Crystal record: MgSn8 (I4/mmm)

MgSn8 was built from MgIn8 (I4/mmm) by replacing In by Sn.

The DFT code relaxed the cell in PBEsol, with the DFT code's soft PAW datasets, plane waves to 420 eV, Gaussian smearing of 0.1 eV. A copy was also relaxed with the hybrid HSE06, the machine-learned potential PET-OMat-S and r2SCAN.

Computing times, on virtual CPUs of a shared AMD EPYC server
Method | k-points | One run
PBEsol | 7×7×7 | 57 s on 1 CPU
r2SCAN | 7×7×7 | 44 s on 1 CPU
HSE12s | 7×7×7 | 53 s on 12 CPUs
HSE06 | 7×7×7 | 54 s on 12 CPUs
PET-OMat-S | n/a | under 1 s on 1 CPU
One run is the wall time to compute the 9-atom cell from scratch, at fixed geometry with those k-points, plus any analysis of its bands, orbitals and charges, which differs between methods.

The cell's proportions changed by 28% as it relaxed. PBEsol: This metal's shear constants change too much with the k-mesh or smearing to give. HSE06 tends to make a metal's bands too wide and its moments too large, so a GGA is often nearer to measurement. The density of states is a broadened average over interpolated bands, and can be 20% or more from the value at the Fermi level itself.

Formation energy (eV/atom): PBEsol gives −0.036, HSE06 gives 0.118, PET-OMat-S gives 0.013, r2SCAN gives 0.175
Volume per atom (Å³): PBEsol gives 25.76, HSE06 gives 26.38, PET-OMat-S gives 26.94, r2SCAN gives 26.45
Bulk modulus (GPa): PBEsol gives 53
Density of states at E_F (states/eV per atom): PBEsol gives 0.52, HSE06 gives 0.46, r2SCAN gives 0.48
Highest phonon at Γ (cm⁻¹): PBEsol gives 162, HSE06 gives 162, PET-OMat-S gives 150, r2SCAN gives 168

It has no band gap in PBEsol, and the states at the Fermi level are mainly Sn p. It has none in HSE12s or HSE06 either.

At 0 K, PET-OMat-S finds it unstable, with imaginary vibration at the zone centre (down to 28i cm⁻¹).

Tetragonal, I4/mmm (No. 139), with a = 10.412 Å, c = 4.278 Å
Mg 2a (0, 0, 0)
Sn 8h (0.3370, 0.3370, 0), 8i (0, 0.3295, 0)